Relaxed structures: MgHf5Ir6

In MgHf5Ir6, one Ir atom in 12 (next to 6 Hf, 4 Ir and 2 Mg) was replaced by Fe, Ru or Pt. All runs used one cell of 24 atoms, in which the atoms and the lattice relaxed.

MgHf5Ir6 (C2/m), relaxed in r2SCAN (our DFT code):
{"group": "C2/m", "cell": {"a": 8.352, "b": 13.104, "c": 4.368, "beta": 121.51}, "sites": [["Hf", "2d", 0, 0.5, 0.5], ["Hf", "4g", 0, 0.3305, 0], ["Hf", "4h", 0, 0.1582, 0.5], ["Ir", "4i", 0.2427, 0.5, 0.2424], ["Ir", "8j", 0.2469, 0.3319, 0.7468], ["Mg", "2a", 0, 0, 0]]}

MgHf5Ir6 (C2/m), relaxed in PBEsol (our DFT code):
{"group": "C2/m", "cell": {"a": 8.303, "b": 13.024, "c": 4.337, "beta": 121.47}, "sites": [["Hf", "2d", 0, 0.5, 0.5], ["Hf", "4g", 0, 0.3328, 0], ["Hf", "4h", 0, 0.1607, 0.5], ["Ir", "4i", 0.2478, 0.5, 0.2472], ["Ir", "8j", 0.2499, 0.3322, 0.7497], ["Mg", "2a", 0, 0, 0]]}

MgHf5Ir6 (C2/m), relaxed in r2SCAN+rVV10 (our DFT code):
{"group": "C2/m", "cell": {"a": 8.325, "b": 13.059, "c": 4.35, "beta": 121.48}, "sites": [["Hf", "2d", 0, 0.5, 0.5], ["Hf", "4g", 0, 0.3312, 0], ["Hf", "4h", 0, 0.1589, 0.5], ["Ir", "4i", 0.2443, 0.5, 0.2441], ["Ir", "8j", 0.2479, 0.332, 0.7478], ["Mg", "2a", 0, 0, 0]]}

MgHf5Ir6 (C2/m), relaxed in SCAN+rVV10 (VASP):
{"group": "C2/m", "cell": {"a": 8.266, "b": 12.904, "c": 4.295, "beta": 121.3}, "sites": [["Hf", "2d", 0, 0.5, 0.5], ["Hf", "4g", 0, 0.3324, 0], ["Hf", "4h", 0, 0.1597, 0.5], ["Ir", "4i", 0.2469, 0.5, 0.2466], ["Ir", "8j", 0.2493, 0.3322, 0.7493], ["Mg", "2a", 0, 0, 0]]}

MgHf5Ir6 (C2/m), relaxed in HSE06 (our DFT code):
{"group": "C2/m", "cell": {"a": 8.395, "b": 13.034, "c": 4.372, "beta": 121.38}, "sites": [["Hf", "2d", 0, 0.5, 0.5], ["Hf", "4g", 0, 0.3262, 0], ["Hf", "4h", 0, 0.153, 0.5], ["Ir", "4i", 0.232, 0.5, 0.2322], ["Ir", "8j", 0.2409, 0.3312, 0.7409], ["Mg", "2a", 0, 0, 0]]}

Fe substituting for Ir (next to 6 Hf, 4 Ir and 2 Mg) in MgHf5Ir6 (C2/m), 1 in 12, relaxed in r2SCAN (our DFT code):
24
Lattice="-2.1927 -3.5126 -6.5596 2.1927 3.5126 -6.5596 4.3899 -7.0282 0" pbc="T T T"
Ir 4.392 -5.24 -10.915
Hf 2.194 -3.477 -10.909
Ir -0.002 -1.798 -10.908
Ir 2.198 -5.292 -8.765
Ir 2.191 -1.727 -8.761
Hf 0.001 -0.011 -8.787
Hf -0.001 -3.571 -8.599
Hf 4.391 -3.495 -8.633
Hf 2.191 -6.992 -6.56
Fe 0.003 -5.403 -6.56
Ir 4.389 -5.307 -6.56
Mg 2.192 -3.524 -6.56
Ir 0.001 -1.731 -6.56
Ir 4.387 -1.64 -6.56
Hf 2.198 0.037 -6.56
Mg 2.195 3.497 -6.56
Hf -0.001 -3.571 -4.52
Hf 4.391 -3.495 -4.486
Ir 2.198 -5.292 -4.355
Ir 2.191 -1.727 -4.359
Hf 0.001 -0.011 -4.332
Ir 4.392 -5.24 -2.204
Hf 2.194 -3.477 -2.211
Ir -0.002 -1.798 -2.211

Fe substituting for Ir (next to 6 Hf, 4 Ir and 2 Mg) in MgHf5Ir6 (C2/m), 1 in 12, relaxed in PBEsol (our DFT code):
24
Lattice="-2.1815 -3.4905 -6.5221 2.1815 3.4905 -6.5221 4.3662 -6.983 0" pbc="T T T"
Ir 4.369 -5.217 -10.863
Hf 2.183 -3.451 -10.86
Ir -0.006 -1.783 -10.842
Ir 2.19 -5.242 -8.715
Ir 2.18 -1.72 -8.707
Hf 0 -0.009 -8.727
Hf -0.003 -3.551 -8.556
Hf 4.369 -3.47 -8.604
Hf 2.176 -6.943 -6.522
Fe 0.005 -5.37 -6.522
Ir 4.364 -5.256 -6.522
Mg 2.18 -3.499 -6.522
Ir -0.002 -1.724 -6.522
Ir 4.366 -1.658 -6.522
Hf 2.189 0.038 -6.522
Mg 2.185 3.466 -6.522
Hf -0.003 -3.551 -4.489
Hf 4.369 -3.47 -4.44
Ir 2.19 -5.242 -4.33
Ir 2.18 -1.72 -4.337
Hf 0 -0.009 -4.318
Ir 4.369 -5.217 -2.181
Hf 2.183 -3.451 -2.184
Ir -0.006 -1.783 -2.202

Fe substituting for Ir (next to 6 Hf, 4 Ir and 2 Mg) in MgHf5Ir6 (C2/m), 1 in 12, relaxed in r2SCAN+rVV10 (our DFT code):
24
Lattice="-2.1849 -3.502 -6.5381 2.1849 3.502 -6.5381 4.3733 -7.0062 0" pbc="T T T"
Ir 4.376 -5.228 -10.882
Hf 2.186 -3.466 -10.877
Ir -0.003 -1.79 -10.872
Hf 0.001 -0.011 -8.753
Ir 2.19 -5.27 -8.735
Ir 2.183 -1.725 -8.73
Hf -0.003 -3.56 -8.573
Hf 4.376 -3.483 -8.611
Hf 2.182 -6.969 -6.538
Fe 0.002 -5.381 -6.538
Ir 4.372 -5.28 -6.538
Mg 2.184 -3.513 -6.538
Ir 0.001 -1.73 -6.538
Ir 4.372 -1.644 -6.538
Hf 2.19 0.037 -6.538
Mg 2.188 3.485 -6.538
Hf -0.003 -3.56 -4.503
Hf 4.376 -3.483 -4.465
Ir 2.19 -5.27 -4.342
Ir 2.183 -1.725 -4.346
Hf 0.001 -0.011 -4.323
Ir 4.376 -5.228 -2.194
Hf 2.186 -3.466 -2.2
Ir -0.003 -1.79 -2.204

Fe substituting for Ir (next to 6 Hf, 4 Ir and 2 Mg) in MgHf5Ir6 (C2/m), 1 in 12, relaxed in SCAN+rVV10 (VASP):
24
Lattice="-2.1583 -3.4841 -6.4672 2.1583 3.4841 -6.4672 4.3217 -6.9715 0" pbc="T T T"
Ir 4.327 -5.206 -10.767
Hf 2.16 -3.455 -10.755
Ir -0.001 -1.777 -10.756
Hf 0.001 -0.008 -8.655
Ir 2.164 -5.242 -8.638
Ir 2.155 -1.721 -8.634
Hf -0.003 -3.543 -8.485
Hf 4.325 -3.465 -8.519
Hf 2.162 -6.938 -6.467
Fe 0.003 -5.355 -6.467
Ir 4.319 -5.245 -6.467
Mg 2.164 -3.489 -6.467
Ir 0.001 -1.732 -6.467
Ir 4.318 -1.636 -6.467
Hf 2.156 0.036 -6.467
Mg 2.156 3.475 -6.467
Hf -0.003 -3.543 -4.449
Hf 4.325 -3.465 -4.415
Ir 2.164 -5.242 -4.296
Ir 2.155 -1.721 -4.3
Hf 0.001 -0.008 -4.28
Ir 4.327 -5.206 -2.167
Hf 2.16 -3.455 -2.18
Ir -0.001 -1.777 -2.179

Fe substituting for Ir (next to 6 Hf, 4 Ir and 2 Mg) in MgHf5Ir6 (C2/m), 1 in 12, relaxed in HSE06 (our DFT code):
24
Lattice="-2.1898 -3.5278 -6.551 2.1898 3.5278 -6.551 4.3855 -7.0594 0" pbc="T T T"
Ir 4.387 -5.243 -10.891
Hf 2.199 -3.494 -10.867
Ir -0.001 -1.826 -10.888
Ir 2.196 -5.341 -8.765
Ir 2.189 -1.721 -8.752
Hf -0.007 -0.018 -8.801
Hf -0.001 -3.581 -8.59
Hf 4.387 -3.514 -8.566
Hf 2.186 -7.025 -6.551
Fe 0.001 -5.397 -6.551
Ir 4.387 -5.394 -6.551
Mg -2.18 -3.534 -6.551
Mg 2.183 -3.546 -6.551
Ir 0.004 -1.725 -6.551
Ir 4.38 -1.588 -6.551
Hf 2.199 0.035 -6.551
Hf -0.001 -3.581 -4.512
Hf 4.387 -3.514 -4.536
Ir 2.196 -5.341 -4.337
Ir 2.189 -1.721 -4.35
Hf -0.007 -0.018 -4.301
Ir 4.387 -5.243 -2.211
Hf 2.199 -3.494 -2.235
Ir -0.001 -1.826 -2.214

Ru substituting for Ir (next to 6 Hf, 4 Ir and 2 Mg) in MgHf5Ir6 (C2/m), 1 in 12, relaxed in r2SCAN (our DFT code):
24
Lattice="-2.1964 -3.5201 -6.5788 2.1964 3.5201 -6.5788 4.3961 -7.0422 0" pbc="T T T"
Ir 4.397 -5.253 -10.95
Hf 2.2 -3.497 -10.933
Ir -0.011 -1.792 -10.939
Ir 2.21 -5.308 -8.8
Ir 2.196 -1.733 -8.788
Hf -0.002 -0.01 -8.813
Hf -0.001 -3.553 -8.658
Hf 4.397 -3.508 -8.659
Hf 2.214 -7.03 -6.579
Ru 0.001 -5.365 -6.579
Ir 4.396 -5.323 -6.579
Mg 2.201 -3.527 -6.579
Mg 6.589 -3.525 -6.579
Ir 0.003 -1.749 -6.579
Ir 4.392 -1.654 -6.579
Hf 2.181 0.014 -6.579
Hf -0.001 -3.553 -4.5
Hf 4.397 -3.508 -4.499
Ir 2.21 -5.308 -4.358
Ir 2.196 -1.733 -4.37
Hf -0.002 -0.01 -4.344
Ir 4.397 -5.253 -2.207
Hf 2.2 -3.497 -2.224
Ir -0.011 -1.792 -2.219

Ru substituting for Ir (next to 6 Hf, 4 Ir and 2 Mg) in MgHf5Ir6 (C2/m), 1 in 12, relaxed in PBEsol (our DFT code):
24
Lattice="-2.183 -3.4983 -6.5437 2.183 3.4983 -6.5437 4.3693 -6.9987 0" pbc="T T T"
Ir 4.371 -5.23 -10.897
Hf 2.186 -3.475 -10.888
Ir -0.012 -1.774 -10.883
Hf -0.001 -0.009 -8.753
Ir 2.198 -5.261 -8.749
Ir 2.182 -1.732 -8.738
Hf -0.002 -3.533 -8.625
Hf 4.371 -3.484 -8.633
Hf 2.202 -6.986 -6.544
Ru 0.002 -5.319 -6.544
Ir 4.37 -5.268 -6.544
Mg 2.188 -3.505 -6.544
Ir 0.001 -1.754 -6.544
Ir 4.366 -1.665 -6.544
Hf 2.167 0.013 -6.544
Mg 2.18 3.492 -6.544
Hf -0.002 -3.533 -4.463
Hf 4.371 -3.484 -4.455
Ir 2.198 -5.261 -4.339
Ir 2.182 -1.732 -4.349
Hf -0.001 -0.009 -4.335
Ir 4.371 -5.23 -2.191
Hf 2.186 -3.475 -2.2
Ir -0.012 -1.774 -2.205

Ru substituting for Ir (next to 6 Hf, 4 Ir and 2 Mg) in MgHf5Ir6 (C2/m), 1 in 12, relaxed in r2SCAN+rVV10 (our DFT code):
24
Lattice="-2.1883 -3.5084 -6.5582 2.1883 3.5084 -6.5582 4.3795 -7.0186 0" pbc="T T T"
Ir 4.381 -5.24 -10.919
Hf 2.191 -3.486 -10.904
Ir -0.012 -1.782 -10.905
Ir 2.202 -5.284 -8.771
Ir 2.188 -1.732 -8.758
Hf -0.002 -0.009 -8.779
Hf -0.002 -3.542 -8.635
Hf 4.381 -3.495 -8.639
Hf 2.208 -7.006 -6.558
Ru 0.001 -5.342 -6.558
Ir 4.38 -5.293 -6.558
Mg 2.193 -3.515 -6.558
Ir 0.002 -1.751 -6.558
Ir 4.376 -1.657 -6.558
Hf 2.172 0.015 -6.558
Mg 2.185 3.504 -6.558
Hf -0.002 -3.542 -4.481
Hf 4.381 -3.495 -4.478
Ir 2.188 -1.732 -4.358
Ir 2.202 -5.284 -4.346
Hf -0.002 -0.009 -4.337
Ir 4.381 -5.24 -2.198
Hf 2.191 -3.486 -2.213
Ir -0.012 -1.782 -2.211

Ru substituting for Ir (next to 6 Hf, 4 Ir and 2 Mg) in MgHf5Ir6 (C2/m), 1 in 12, relaxed in SCAN+rVV10 (VASP):
24
Lattice="-2.1614 -3.4926 -6.4836 2.1614 3.4926 -6.4836 4.3274 -6.9882 0" pbc="T T T"
Ir 4.329 -5.223 -10.796
Hf 2.165 -3.476 -10.779
Ir -0.011 -1.77 -10.783
Ir 2.176 -5.259 -8.668
Ir 2.16 -1.728 -8.657
Hf -0.002 -0.007 -8.676
Hf -0.001 -3.526 -8.539
Hf 4.328 -3.48 -8.542
Hf 2.186 -6.982 -6.484
Ru 0.008 -5.316 -6.484
Ir 4.326 -5.261 -6.484
Mg 2.17 -3.494 -6.484
Mg 6.482 -3.495 -6.484
Ir 0.003 -1.749 -6.484
Ir 4.321 -1.653 -6.484
Hf 2.142 0.018 -6.484
Hf -0.001 -3.526 -4.428
Hf 4.328 -3.48 -4.425
Ir 2.176 -5.259 -4.299
Ir 2.16 -1.728 -4.31
Hf -0.002 -0.007 -4.291
Ir 4.329 -5.223 -2.171
Hf 2.165 -3.476 -2.189
Ir -0.011 -1.77 -2.185

Ru substituting for Ir (next to 6 Hf, 4 Ir and 2 Mg) in MgHf5Ir6 (C2/m), 1 in 12, relaxed in HSE06 (our DFT code):
24
Lattice="-2.1934 -3.5381 -6.5556 2.1934 3.5381 -6.5556 4.3919 -7.0795 0" pbc="T T T"
Ir 4.39 -5.262 -10.906
Hf 2.202 -3.513 -10.873
Ir -0.011 -1.823 -10.891
Ir 2.209 -5.355 -8.779
Ir 2.195 -1.724 -8.76
Hf -0.006 -0.012 -8.808
Hf 0.001 -3.57 -8.605
Hf 4.392 -3.53 -8.584
Hf 2.202 -7.064 -6.556
Ru 0.001 -5.4 -6.556
Ir 4.393 -5.409 -6.556
Mg -2.192 -3.539 -6.556
Mg 2.195 -3.549 -6.556
Ir 0.004 -1.718 -6.556
Ir 4.386 -1.631 -6.556
Hf 2.189 0.015 -6.556
Hf 0.001 -3.57 -4.506
Hf 4.392 -3.53 -4.527
Ir 2.195 -1.724 -4.351
Ir 2.209 -5.355 -4.332
Hf -0.006 -0.012 -4.303
Ir 4.39 -5.262 -2.205
Hf 2.202 -3.513 -2.238
Ir -0.011 -1.823 -2.22

Pt substituting for Ir (next to 6 Hf, 4 Ir and 2 Mg) in MgHf5Ir6 (C2/m), 1 in 12, relaxed in r2SCAN (our DFT code):
24
Lattice="-2.176 -3.5681 -6.5651 2.176 3.5681 -6.5651 4.3563 -7.1388 0" pbc="T T T"
Ir 4.357 -5.359 -10.921
Hf 2.181 -3.592 -10.941
Ir 0.003 -1.79 -10.93
Ir 2.176 -5.369 -8.768
Ir 2.177 -1.803 -8.78
Hf 4.354 -3.58 -8.682
Hf 0.003 -3.536 -8.711
Hf -0.003 -0.003 -8.746
Mg 2.175 -10.692 -6.565
Hf 2.175 -7.15 -6.565
Ir 4.356 -5.363 -6.565
Pt 0 -5.27 -6.565
Mg 2.183 -3.562 -6.565
Ir 0.004 -1.775 -6.565
Ir 4.351 -1.773 -6.565
Hf 2.181 -0.014 -6.565
Ir 2.176 -5.369 -4.363
Hf 4.354 -3.58 -4.448
Hf 0.003 -3.536 -4.42
Ir 2.177 -1.803 -4.351
Hf -0.003 -0.003 -4.384
Ir 4.357 -5.359 -2.209
Hf 2.181 -3.592 -2.189
Ir 0.003 -1.79 -2.2

Pt substituting for Ir (next to 6 Hf, 4 Ir and 2 Mg) in MgHf5Ir6 (C2/m), 1 in 12, relaxed in PBEsol (our DFT code):
24
Lattice="-2.1578 -3.5602 -6.5101 2.1578 3.5602 -6.5101 4.3171 -7.1214 0" pbc="T T T"
Hf 2.163 -3.586 -10.875
Ir 4.316 -5.37 -10.832
Ir 0.007 -1.761 -10.844
Ir 2.153 -5.331 -8.688
Hf 0.002 -3.529 -8.664
Ir 2.159 -1.811 -8.7
Hf 4.313 -7.123 -8.643
Hf 4.315 -3.57 -8.635
Mg 2.154 -10.669 -6.51
Hf 2.159 -7.136 -6.51
Ir 4.318 -5.313 -6.51
Pt 0.001 -5.249 -6.51
Mg 2.163 -3.552 -6.51
Ir 0.001 -1.807 -6.51
Ir 4.313 -1.801 -6.51
Hf 2.159 -0.013 -6.51
Hf 4.313 -7.123 -4.378
Hf 4.315 -3.57 -4.385
Hf 0.002 -3.529 -4.356
Ir 2.153 -5.331 -4.332
Ir 2.159 -1.811 -4.32
Ir 4.316 -5.37 -2.189
Ir 0.007 -1.761 -2.176
Hf 2.163 -3.586 -2.146

Pt substituting for Ir (next to 6 Hf, 4 Ir and 2 Mg) in MgHf5Ir6 (C2/m), 1 in 12, relaxed in r2SCAN+rVV10 (our DFT code):
24
Lattice="-2.1649 -3.5625 -6.5341 2.1649 3.5625 -6.5341 4.3335 -7.1273 0" pbc="T T T"
Ir 4.333 -5.366 -10.87
Hf 2.17 -3.587 -10.905
Ir 0.006 -1.771 -10.882
Hf 4.33 -7.13 -8.686
Ir 2.162 -5.343 -8.721
Hf 4.331 -3.573 -8.656
Hf 0.003 -3.533 -8.684
Ir 2.167 -1.808 -8.734
Mg 2.163 -10.676 -6.534
Hf 2.166 -7.141 -6.534
Pt 0 -5.256 -6.534
Ir 4.333 -5.33 -6.534
Mg 2.171 -3.555 -6.534
Ir 0.002 -1.796 -6.534
Ir 4.33 -1.791 -6.534
Hf 2.167 -0.015 -6.534
Hf 4.33 -7.13 -4.382
Hf 4.331 -3.573 -4.412
Hf 0.003 -3.533 -4.384
Ir 2.162 -5.343 -4.347
Ir 2.167 -1.808 -4.334
Ir 4.333 -5.366 -2.198
Hf 2.17 -3.587 -2.163
Ir 0.006 -1.771 -2.186

Pt substituting for Ir (next to 6 Hf, 4 Ir and 2 Mg) in MgHf5Ir6 (C2/m), 1 in 12, relaxed in SCAN+rVV10 (VASP):
24
Lattice="-2.1339 -3.5583 -6.4403 2.1339 3.5583 -6.4403 4.2726 -7.1196 0" pbc="T T T"
Ir 4.272 -5.358 -10.713
Hf 2.141 -3.585 -10.749
Ir 0.006 -1.766 -10.728
Hf 4.269 -7.12 -8.558
Ir 2.131 -5.332 -8.593
Hf 0.001 -3.53 -8.553
Ir 2.137 -1.801 -8.605
Hf 4.271 -3.567 -8.526
Mg 2.136 -10.665 -6.44
Hf 2.139 -7.133 -6.44
Pt -0.001 -5.27 -6.44
Ir 4.272 -5.323 -6.44
Mg 2.138 -3.551 -6.44
Ir 0.002 -1.8 -6.44
Ir 4.271 -1.794 -6.44
Hf 2.135 -0.018 -6.44
Hf 4.271 -3.567 -4.355
Hf 4.269 -7.12 -4.323
Ir 2.131 -5.332 -4.287
Hf 0.001 -3.53 -4.327
Ir 2.137 -1.801 -4.276
Ir 4.272 -5.358 -2.167
Ir 0.006 -1.766 -2.153
Hf 2.141 -3.585 -2.132

Pt substituting for Ir (next to 6 Hf, 4 Ir and 2 Mg) in MgHf5Ir6 (C2/m), 1 in 12, relaxed in HSE06 (our DFT code):
24
Lattice="-2.166 -3.5981 -6.5378 2.166 3.5981 -6.5378 4.3319 -7.1963 0" pbc="T T T"
Ir 4.333 -5.401 -10.869
Hf 2.17 -3.626 -10.884
Ir 0.006 -1.803 -10.884
Hf 4.328 -7.196 -8.717
Ir 2.159 -5.406 -8.727
Hf 0.001 -3.563 -8.662
Ir 2.167 -1.811 -8.743
Hf 4.331 -3.606 -8.631
Mg 2.163 -10.78 -6.538
Hf 2.168 -7.213 -6.538
Ir 4.331 -5.409 -6.538
Pt -0.002 -5.345 -6.538
Mg 2.169 -3.586 -6.538
Ir 0.001 -1.788 -6.538
Ir 4.333 -1.78 -6.538
Hf 2.163 -0.021 -6.538
Hf 4.328 -7.196 -4.359
Hf 0.001 -3.563 -4.413
Hf 4.331 -3.606 -4.444
Ir 2.159 -5.406 -4.348
Ir 2.167 -1.811 -4.332
Ir 4.333 -5.401 -2.206
Hf 2.17 -3.626 -2.192
Ir 0.006 -1.803 -2.192
